Relaxed structures: SnSi3

In SnSi3 at 1.5 GPa, every Sn atom was replaced by C or Ge. Each began in the structure of SnSi3, and the atoms and the lattice relaxed at 1.5 GPa within its symmetry.

SnSi3 (P3m1), at 1.5 GPa, relaxed in LDA (CP2K):
{"group": "P3m1", "cell": {"a": 3.931, "c": 26.308}, "sites": [["Si", "1a", 0, 0, 0.1239], ["Si", "1a", 0, 0, 0.5003], ["Si", "1a", 0, 0, 0.643], ["Si", "1a", 0, 0, 0.7321], ["Si", "1a", 0, 0, 0.8934], ["Si", "1a", 0, 0, 0.9818], ["Si", "1c", "2/3", "1/3", 0.0088], ["Si", "1c", "2/3", "1/3", 0.0978], ["Si", "1c", "2/3", "1/3", 0.3663], ["Si", "1c", "2/3", "1/3", 0.5269], ["Si", "1c", "2/3", "1/3", 0.616], ["Si", "1c", "2/3", "1/3", 0.7591], ["Sn", "1a", 0, 0, 0.2202], ["Sn", "1a", 0, 0, 0.4033], ["Sn", "1c", "2/3", "1/3", 0.271], ["Sn", "1c", "2/3", "1/3", 0.856]]}

CSi3 (P3m1), at 1.5 GPa, relaxed in r2SCAN (VASP):
{"group": "P3m1", "cell": {"a": 3.487, "c": 23.412}, "sites": [["C", "1a", 0, 0, 0.2481], ["C", "1a", 0, 0, 0.3746], ["C", "1c", "2/3", "1/3", 0.2692], ["C", "1c", "2/3", "1/3", 0.8613], ["Si", "1a", 0, 0, 0.1677], ["Si", "1a", 0, 0, 0.4559], ["Si", "1a", 0, 0, 0.6386], ["Si", "1a", 0, 0, 0.7374], ["Si", "1a", 0, 0, 0.8851], ["Si", "1a", 0, 0, 0.985], ["Si", "1c", "2/3", "1/3", 0.0265], ["Si", "1c", "2/3", "1/3", 0.1253], ["Si", "1c", "2/3", "1/3", 0.3498], ["Si", "1c", "2/3", "1/3", 0.4986], ["Si", "1c", "2/3", "1/3", 0.5974], ["Si", "1c", "2/3", "1/3", 0.7795]]}

CSi3 (P3m1), at 1.5 GPa, relaxed in PBEsol (VASP):
{"group": "P3m1", "cell": {"a": 3.453, "c": 23.517}, "sites": [["C", "1a", 0, 0, 0.2497], ["C", "1a", 0, 0, 0.3735], ["C", "1c", "2/3", "1/3", 0.2692], ["C", "1c", "2/3", "1/3", 0.8619], ["Si", "1a", 0, 0, 0.1698], ["Si", "1a", 0, 0, 0.4542], ["Si", "1a", 0, 0, 0.639], ["Si", "1a", 0, 0, 0.7372], ["Si", "1a", 0, 0, 0.8843], ["Si", "1a", 0, 0, 0.9837], ["Si", "1c", "2/3", "1/3", 0.0272], ["Si", "1c", "2/3", "1/3", 0.1254], ["Si", "1c", "2/3", "1/3", 0.3494], ["Si", "1c", "2/3", "1/3", 0.4983], ["Si", "1c", "2/3", "1/3", 0.5965], ["Si", "1c", "2/3", "1/3", 0.7808]]}

CSi3 (P3m1), at 1.5 GPa, relaxed in LDA (CP2K):
{"group": "P3m1", "cell": {"a": 3.424, "c": 23.284}, "sites": [["C", "1a", 0, 0, 0.249], ["C", "1a", 0, 0, 0.374], ["C", "1c", "2/3", "1/3", 0.2694], ["C", "1c", "2/3", "1/3", 0.8616], ["Si", "1a", 0, 0, 0.169], ["Si", "1a", 0, 0, 0.4548], ["Si", "1a", 0, 0, 0.6389], ["Si", "1a", 0, 0, 0.7372], ["Si", "1a", 0, 0, 0.8846], ["Si", "1a", 0, 0, 0.9841], ["Si", "1c", "2/3", "1/3", 0.027], ["Si", "1c", "2/3", "1/3", 0.1254], ["Si", "1c", "2/3", "1/3", 0.3497], ["Si", "1c", "2/3", "1/3", 0.4984], ["Si", "1c", "2/3", "1/3", 0.5967], ["Si", "1c", "2/3", "1/3", 0.7802]]}

GeSi3 (P3m1), at 1.5 GPa, relaxed in r2SCAN (VASP):
{"group": "P3m1", "cell": {"a": 3.846, "c": 25.449}, "sites": [["Ge", "1a", 0, 0, 0.2318], ["Ge", "1a", 0, 0, 0.3928], ["Ge", "1c", "2/3", "1/3", 0.2667], ["Ge", "1c", "2/3", "1/3", 0.8587], ["Si", "1a", 0, 0, 0.1377], ["Si", "1a", 0, 0, 0.4872], ["Si", "1a", 0, 0, 0.6412], ["Si", "1a", 0, 0, 0.7339], ["Si", "1a", 0, 0, 0.8913], ["Si", "1a", 0, 0, 0.9838], ["Si", "1c", "2/3", "1/3", 0.0145], ["Si", "1c", "2/3", "1/3", 0.1073], ["Si", "1c", "2/3", "1/3", 0.3605], ["Si", "1c", "2/3", "1/3", 0.5176], ["Si", "1c", "2/3", "1/3", 0.6104], ["Si", "1c", "2/3", "1/3", 0.7644]]}

GeSi3 (P3m1), at 1.5 GPa, relaxed in PBEsol (VASP):
{"group": "P3m1", "cell": {"a": 3.842, "c": 25.397}, "sites": [["Ge", "1a", 0, 0, 0.2317], ["Ge", "1a", 0, 0, 0.393], ["Ge", "1c", "2/3", "1/3", 0.2668], ["Ge", "1c", "2/3", "1/3", 0.8586], ["Si", "1a", 0, 0, 0.1376], ["Si", "1a", 0, 0, 0.4874], ["Si", "1a", 0, 0, 0.6411], ["Si", "1a", 0, 0, 0.7339], ["Si", "1a", 0, 0, 0.8912], ["Si", "1a", 0, 0, 0.9837], ["Si", "1c", "2/3", "1/3", 0.0144], ["Si", "1c", "2/3", "1/3", 0.1072], ["Si", "1c", "2/3", "1/3", 0.3607], ["Si", "1c", "2/3", "1/3", 0.5178], ["Si", "1c", "2/3", "1/3", 0.6105], ["Si", "1c", "2/3", "1/3", 0.7643]]}

GeSi3 (P3m1), at 1.5 GPa, relaxed in LDA (CP2K):
{"group": "P3m1", "cell": {"a": 3.806, "c": 25.18}, "sites": [["Ge", "1a", 0, 0, 0.2321], ["Ge", "1a", 0, 0, 0.3926], ["Ge", "1c", "2/3", "1/3", 0.2665], ["Ge", "1c", "2/3", "1/3", 0.8588], ["Si", "1a", 0, 0, 0.1381], ["Si", "1a", 0, 0, 0.4869], ["Si", "1a", 0, 0, 0.6411], ["Si", "1a", 0, 0, 0.7339], ["Si", "1a", 0, 0, 0.8912], ["Si", "1a", 0, 0, 0.9838], ["Si", "1c", "2/3", "1/3", 0.0147], ["Si", "1c", "2/3", "1/3", 0.1075], ["Si", "1c", "2/3", "1/3", 0.3604], ["Si", "1c", "2/3", "1/3", 0.5175], ["Si", "1c", "2/3", "1/3", 0.6103], ["Si", "1c", "2/3", "1/3", 0.7645]]}
